Relaxed structures: Ni2GeSi

Films of Ni2GeSi with (100) faces were cut to different thicknesses. Each has the bulk's composition, and bare surfaces. The in-plane lattice was held at the bulk's, and all atoms relaxed.

The (100) surface of Ni2GeSi (P21), 4.7 Å film, relaxed in PBE (VASP):
8
Lattice="4.5585 0 0 0 4.6894 0 0 0 16.2386" pbc="T T F"
Ge 3.87 1.894 6.483
Ni 2.93 4.295 6.85
Si 0.681 4.248 7.274
Ni 1.637 1.968 7.418
Ni 3.916 2.876 8.82
Si 2.96 0.596 8.964
Ni 0.651 0.549 9.388
Ge 1.59 2.95 9.756

The (100) surface of Ni2GeSi (P21), 9.3 Å film, relaxed in PBE (VASP):
16
Lattice="4.5585 0 0 0 4.6894 0 0 0 20.8945" pbc="T T F"
Ge 3.768 1.963 6.351
Ni 2.859 4.243 6.823
Si 0.605 4.316 7.214
Ni 1.585 1.835 7.544
Si 3.117 0.581 8.831
Ni 3.958 2.912 8.795
Ge 1.634 2.95 9.652
Ni 0.708 0.593 9.84
Ni 2.988 4.405 11.055
Ge 3.913 2.049 11.242
Ni 1.679 2.087 12.099
Si 0.838 4.418 12.064
Ni 3.865 3.164 13.351
Si 2.884 0.683 13.681
Ni 0.579 0.756 14.071
Ge 1.489 3.036 14.544

The (100) surface of Ni2GeSi (P21), 14.0 Å film, relaxed in PBE (VASP):
24
Lattice="4.5585 0 0 0 4.6894 0 0 0 25.5504" pbc="T T F"
Ge 3.748 1.981 6.359
Ni 2.826 4.245 6.852
Si 0.571 4.333 7.208
Ni 1.562 1.848 7.547
Si 3.098 0.609 8.838
Ni 3.946 2.943 8.817
Ge 1.629 2.981 9.652
Ni 0.7 0.602 9.827
Ni 2.965 4.436 11.132
Ge 3.893 2.103 11.172
Si 0.764 4.499 12.073
Ni 1.648 2.031 12.19
Ni 3.928 3.123 13.36
Si 3.044 0.654 13.477
Ni 0.686 0.717 14.418
Ge 1.613 3.05 14.379
Ni 2.98 4.551 15.724
Ge 3.908 2.172 15.899
Ni 1.667 2.21 16.733
Si 0.818 4.544 16.712
Ni 3.841 3.306 18.003
Si 2.851 0.82 18.342
Ni 0.547 0.909 18.698
Ge 1.469 3.172 19.192
